Relaxed structures: Zr4CO

One point defect at a time was put into Zr4CO: Zr vacancy (next to 2 C and 1 O); Zr vacancy (next to 1 C and 2 O); Zr interstitial. The perfect cell has 24 atoms. Its lattice was held, and the atoms relaxed.

A neutral Zr vacancy (next to 2 C and 1 O) in Zr4CO (Pnc2), 24-atom cell, relaxed in r2SCAN:
23
Lattice="-5.7343 5.284 0 5.7343 5.284 0 0 -5.284 -6.515" pbc="T T T"
Zr -0.916 -1.366 -6.497
O -2.775 -0.108 -6.482
Zr -1.91 1.376 -4.964
Zr 1.909 -1.363 -4.945
Zr 3.809 1.388 -4.857
C -0.035 2.623 -4.894
Zr 1.881 3.915 -4.928
C 0.042 -2.577 -4.794
Zr 0.934 1.336 -3.299
O -2.887 2.614 -3.322
Zr -0.989 3.955 -3.277
Zr -1.06 -1.347 -3.235
O 2.802 2.613 -3.191
Zr 0.915 6.641 -3.235
C 0.04 -0.061 -1.689
Zr -1.868 1.282 -1.702
Zr 1.896 4.092 -1.669
Zr -3.826 4.032 -1.61
C -0.04 5.324 -1.615
Zr -1.925 6.514 -1.585
O 2.965 5.358 0
Zr 1.012 6.597 -0.006
Zr -0.941 9.28 -0.037

A neutral Zr vacancy (next to 2 C and 1 O) in Zr4CO (Pnc2), 24-atom cell, relaxed in PBEsol:
23
Lattice="-5.6836 5.2379 0 5.6836 5.2379 0 0 -5.2379 -6.4403" pbc="T T T"
O -2.754 -0.105 -6.401
Zr 0.991 1.288 -6.436
Zr 1.894 -1.365 -4.893
Zr -1.908 1.352 -4.89
Zr 1.867 3.886 -4.867
C 0.034 -2.578 -4.773
Zr 3.781 1.369 -4.808
C -0.032 2.6 -4.838
O -2.853 2.603 -3.255
Zr -1.029 -1.336 -3.207
Zr 0.937 1.332 -3.237
O 2.801 2.602 -3.18
Zr -0.981 3.922 -3.238
Zr 0.913 6.596 -3.201
C 0.027 -0.043 -1.657
Zr -1.855 1.274 -1.664
Zr 1.886 4.051 -1.66
Zr -3.791 4.007 -1.603
C -0.037 5.272 -1.605
Zr -1.921 6.469 -1.566
Zr -0.911 3.883 -0.001
O 2.918 5.296 -0.001
Zr -0.934 9.2 -0.028

A neutral Zr vacancy (next to 1 C and 2 O) in Zr4CO (Pnc2), 24-atom cell, relaxed in r2SCAN:
23
Lattice="-5.7343 5.284 0 5.7343 5.284 0 0 -5.284 -6.515" pbc="T T T"
Zr -1.04 -1.307 -6.467
Zr 1.008 1.303 -6.469
C -0.035 -2.734 -4.946
Zr 3.767 1.332 -4.872
Zr -1.961 1.4 -4.878
C -0.105 2.67 -4.916
Zr 1.852 3.92 -4.909
Zr -0.988 -1.357 -3.331
Zr 0.941 6.639 -3.262
Zr 0.937 1.439 -3.24
O -2.81 2.552 -3.215
O 2.877 2.685 -3.246
Zr -0.931 3.925 -3.16
C 0.047 -0.036 -1.73
Zr -1.899 1.27 -1.678
Zr -3.777 4.012 -1.703
Zr 1.974 4.053 -1.622
Zr -1.907 6.571 -1.639
C 0.042 5.251 -1.484
Zr -0.93 9.31 -0.094
Zr 0.961 1.291 -0.012
O -2.871 5.26 -0.03
O 2.939 5.336 -0.022

A neutral Zr vacancy (next to 1 C and 2 O) in Zr4CO (Pnc2), 24-atom cell, relaxed in PBEsol:
23
Lattice="-5.6836 5.2379 0 5.6836 5.2379 0 0 -5.2379 -6.4403" pbc="T T T"
Zr -1.015 -1.295 -6.408
Zr 0.987 1.276 -6.395
C -0.048 -2.717 -4.884
C -0.074 2.644 -4.857
Zr 1.85 3.884 -4.857
Zr 3.73 1.313 -4.812
Zr -1.932 1.381 -4.833
Zr -0.968 -1.339 -3.283
Zr 0.926 1.421 -3.193
O -2.787 2.54 -3.18
O 2.852 2.661 -3.209
Zr -0.94 3.892 -3.151
Zr 0.953 6.593 -3.228
C 0.034 -0.029 -1.685
Zr -3.75 3.977 -1.688
Zr -1.881 1.263 -1.643
Zr 1.951 4.016 -1.605
Zr -1.886 6.517 -1.614
C 0.035 5.216 -1.519
Zr -0.941 9.226 -0.065
Zr 0.96 1.277 -0.007
O -2.844 5.216 -0.028
O 2.892 5.283 -0.016

A neutral Zr interstitial in Zr4CO (Pnc2), 24-atom cell, relaxed in r2SCAN:
25
Lattice="-5.7343 5.284 0 5.7343 5.284 0 0 -5.284 -6.515" pbc="T T T"
Zr 1.009 0.919 -6.159
Zr -1.009 4.365 -6.159
C 0 -2.642 -4.962
Zr -1.916 1.415 -5.008
C 0 2.642 -4.979
Zr 1.916 3.869 -5.008
Zr 1.916 -1.442 -4.899
Zr 3.819 1.442 -4.899
Zr -0.988 -1.287 -3.387
Zr 0.988 6.571 -3.387
O -2.84 2.604 -3.291
O 2.84 2.68 -3.291
Zr 0.909 1.384 -3.225
Zr -0.909 3.9 -3.225
Zr -3.677 4.094 -1.792
Zr -2.058 6.474 -1.792
C -0.058 -0.038 -1.657
Zr -1.954 1.31 -1.66
Zr 1.954 3.974 -1.66
C 0.058 5.322 -1.657
Zr 0 7.926 -1.113
Zr 0.947 1.321 -0.09
Zr -0.947 3.963 -0.09
O -2.867 5.284 -0.015
O 2.867 5.284 -0.029

A neutral Zr interstitial in Zr4CO (Pnc2), 24-atom cell, relaxed in PBEsol:
25
Lattice="-5.6836 5.2379 0 5.6836 5.2379 0 0 -5.2379 -6.4403" pbc="T T T"
Zr 0.971 0.881 -6.065
Zr -0.971 4.357 -6.065
Zr -1.905 1.398 -4.957
Zr 1.905 3.839 -4.957
C 0 -2.619 -4.922
C 0 2.619 -4.923
Zr 1.914 -1.437 -4.847
Zr 3.77 1.437 -4.847
Zr -0.973 -1.265 -3.359
Zr 0.973 6.503 -3.359
O -2.812 2.572 -3.253
O 2.812 2.666 -3.253
Zr 0.894 1.381 -3.178
Zr -0.894 3.857 -3.178
Zr -3.649 4.064 -1.78
Zr -2.035 6.412 -1.78
C -0.054 -0.048 -1.632
Zr -1.954 1.287 -1.642
Zr 1.954 3.951 -1.642
C 0.054 5.286 -1.632
Zr 0 7.857 -1.102
Zr 0.945 1.321 -0.098
Zr -0.945 3.917 -0.098
O -2.842 5.238 -0.019
O 2.842 5.238 -0.001
